Relaxed structures: Nb2WRuN3

Films of Nb2WRuN3 with (100) faces were cut to different thicknesses. Each has the bulk's composition, and bare surfaces. Indices refer to the conventional cell of the ordered crystal (Imm2). On the tetragonal axes of the simpler crystal in which Nb and Ru aren't told apart, (100) is of the type {100}. The in-plane lattice was held at the bulk's, and all atoms relaxed.

The (100) surface of Nb2WRuN3 (Imm2), 4.2 Å film, relaxed in PBEsol (Quantum ESPRESSO):
14
Lattice="8.6842 0 0 0 4.253 0 0 0 15.1093" pbc="T T F"
N 6.56 0 6.347
N 4.305 2.126 6.323
N 2.14 0 6.456
Nb 0.049 0 6.606
Nb 6.305 2.126 6.565
Ru 4.321 0 6.675
W 2.372 2.126 6.742
W 6.714 0 8.367
Ru 8.663 2.126 8.435
Nb 1.963 0 8.545
Nb 4.392 2.126 8.503
N 6.483 2.126 8.654
N 8.647 0 8.787
N 2.218 2.126 8.762

The (100) surface of Nb2WRuN3 (Imm2), 6.3 Å film, relaxed in PBEsol (Quantum ESPRESSO):
21
Lattice="8.6842 0 0 0 4.253 0 0 0 17.2186" pbc="T T F"
N 2.09 0 6.274
N 4.306 2.126 6.316
N 6.639 0 6.418
Nb 0.062 0 6.594
W 2.328 2.126 6.609
Nb 6.3 2.126 6.617
Ru 4.217 0 6.713
Nb 2.065 0 8.609
W 6.339 0 8.609
N 8.537 0 8.609
Ru 0.172 2.126 8.609
N 2.292 2.126 8.609
Nb 4.423 2.126 8.609
N 6.788 2.126 8.609
Ru 4.217 0 10.506
Nb 0.062 0 10.624
W 2.328 2.126 10.61
Nb 6.3 2.126 10.601
N 6.639 0 10.801
N 2.09 0 10.945
N 4.306 2.126 10.903

The (100) surface of Nb2WRuN3 (Imm2), 8.4 Å film, relaxed in PBEsol (Quantum ESPRESSO):
28
Lattice="8.6842 0 0 0 4.253 0 0 0 19.3279" pbc="T T F"
N 2.067 0 6.206
N 6.683 0 6.344
N 4.306 2.126 6.301
Nb 0.071 0 6.579
Nb 6.297 2.126 6.599
Ru 4.167 0 6.738
W 2.352 2.126 6.677
Nb 2.092 0 8.54
W 6.337 0 8.49
N 8.551 0 8.568
Nb 4.423 2.126 8.584
N 6.694 2.126 8.619
Ru 0.148 2.126 8.706
N 2.259 2.126 8.673
Ru 4.49 0 10.621
Nb 0.081 0 10.743
N 2.352 0 10.709
N 6.601 0 10.655
W 1.995 2.126 10.838
N 4.209 2.126 10.76
Nb 6.434 2.126 10.788
Ru 8.509 2.126 12.59
Nb 1.955 0 12.729
W 6.694 0 12.651
Nb 4.413 2.126 12.749
N 8.648 0 13.026
N 2.341 2.126 12.984
N 6.409 2.126 13.122

The (100) surface of Nb2WRuN3 (Imm2), 10.5 Å film, relaxed in PBEsol (Quantum ESPRESSO):
35
Lattice="8.6842 0 0 0 4.253 0 0 0 21.4372" pbc="T T F"
N 4.318 2.126 6.229
N 2.06 0 6.28
N 6.577 0 6.399
Nb 0.048 0 6.6
Nb 6.303 2.126 6.596
Ru 4.274 0 6.687
W 2.4 2.126 6.676
W 6.3 0 8.547
Nb 2.02 0 8.586
N 8.503 0 8.585
N 2.233 2.126 8.64
Nb 4.409 2.126 8.616
N 6.681 2.126 8.585
Ru 0.109 2.126 8.689
Nb 0.107 0 10.719
N 2.424 0 10.719
Ru 4.547 0 10.719
N 6.648 0 10.719
W 2.002 2.126 10.719
N 4.233 2.126 10.719
Nb 6.516 2.126 10.719
Ru 0.109 2.126 12.749
N 2.233 2.126 12.797
Nb 4.409 2.126 12.821
Nb 2.02 0 12.851
W 6.3 0 12.891
N 8.503 0 12.852
N 6.681 2.126 12.852
Nb 0.048 0 14.837
Ru 4.274 0 14.75
W 2.4 2.126 14.761
Nb 6.303 2.126 14.841
N 6.577 0 15.039
N 2.06 0 15.157
N 4.318 2.126 15.208
